Relaxed structures: Hf2Mo3Cr

In Hf2Mo3Cr, one Cr atom in 4 was replaced by Fe or Cu. All runs used one cell of 24 atoms, in which the atoms and the lattice relaxed.

Hf2Mo3Cr (R-3m), relaxed in r2SCAN:
{"group": "R-3m", "cell": {"a": 5.294, "c": 12.676}, "sites": [["Cr", "3a", 0, 0, 0], ["Hf", "6c", 0, 0, 0.3742], ["Mo", "9d", 0, 0.5, 0.5]]}

Hf2Mo3Cr (R-3m), relaxed in PBEsol:
{"group": "R-3m", "cell": {"a": 5.252, "c": 12.607}, "sites": [["Cr", "3a", 0, 0, 0], ["Hf", "6c", 0, 0, 0.3742], ["Mo", "9d", 0, 0.5, 0.5]]}

Hf2Mo3Cr (R-3m), relaxed in HSE06:
{"group": "R-3m", "cell": {"a": 5.308, "c": 12.524}, "sites": [["Cr", "3a", 0, 0, 0], ["Hf", "6c", 0, 0, 0.3741], ["Mo", "9d", 0, 0.5, 0.5]]}

Fe substituting for Cr in Hf2Mo3Cr (R-3m), 1 in 4, spin-polarized, relaxed in r2SCAN (doubtful):
{"group": "R-3m", "cell": {"a": 10.549, "c": 12.814}, "sites": [["Cr", "9e", 0, 0.5, 0], ["Fe", "3a", 0, 0, 0], ["Hf", "6c", 0, 0, 0.3744], ["Hf", "18h", 0.0005, 0.5002, 0.3743], ["Mo", "18g", 0, 0.2504, 0.5], ["Mo", "18h", 0.083, 0.1661, 0.1671]]}

Fe substituting for Cr in Hf2Mo3Cr (R-3m), 1 in 4, spin-polarized, relaxed in PBEsol:
{"group": "R-3m", "cell": {"a": 10.481, "c": 12.622}, "sites": [["Cr", "9e", 0, 0.5, 0], ["Fe", "3a", 0, 0, 0], ["Hf", "6c", 0, 0, 0.3742], ["Hf", "18h", 0.0003, 0.5002, 0.626], ["Mo", "18g", 0, 0.2506, 0.5], ["Mo", "18h", 0.0828, 0.1657, 0.1669]]}

Fe substituting for Cr in Hf2Mo3Cr (R-3m), 1 in 4, spin-polarized, relaxed in HSE06 (doubtful):
{"group": "R-3m", "cell": {"a": 10.416, "c": 13.324}, "sites": [["Cr", "9e", 0, 0.5, 0], ["Fe", "3a", 0, 0, 0], ["Hf", "6c", 0, 0, 0.3748], ["Hf", "18h", 0.0015, 0.5008, 0.3756], ["Mo", "18g", 0, 0.2508, 0.5], ["Mo", "18h", 0.083, 0.1659, 0.1646]]}

Cu substituting for Cr in Hf2Mo3Cr (R-3m), 1 in 4, relaxed in r2SCAN:
{"group": "R-3m", "cell": {"a": 10.527, "c": 12.841}, "sites": [["Cr", "9e", 0, 0.5, 0], ["Cu", "3a", 0, 0, 0], ["Hf", "6c", 0, 0, 0.3753], ["Hf", "18h", 0.0017, 0.5008, 0.3738], ["Mo", "18g", 0, 0.2511, 0.5], ["Mo", "18h", 0.0827, 0.1653, 0.1698]]}

Cu substituting for Cr in Hf2Mo3Cr (R-3m), 1 in 4, relaxed in PBEsol:
{"group": "R-3m", "cell": {"a": 10.444, "c": 12.769}, "sites": [["Cr", "9e", 0, 0.5, 0], ["Cu", "3a", 0, 0, 0], ["Hf", "6c", 0, 0, 0.3752], ["Hf", "18h", 0.0018, 0.5009, 0.3739], ["Mo", "18g", 0, 0.2511, 0.5], ["Mo", "18h", 0.0827, 0.1655, 0.1692]]}

Cu substituting for Cr in Hf2Mo3Cr (R-3m), 1 in 4, relaxed in HSE06:
{"group": "R-3m", "cell": {"a": 10.548, "c": 12.728}, "sites": [["Cr", "9e", 0, 0.5, 0], ["Cu", "3a", 0, 0, 0], ["Hf", "6c", 0, 0, 0.3759], ["Hf", "18h", 0.0014, 0.5007, 0.3736], ["Mo", "18g", 0, 0.2512, 0.5], ["Mo", "18h", 0.0826, 0.1652, 0.1718]]}
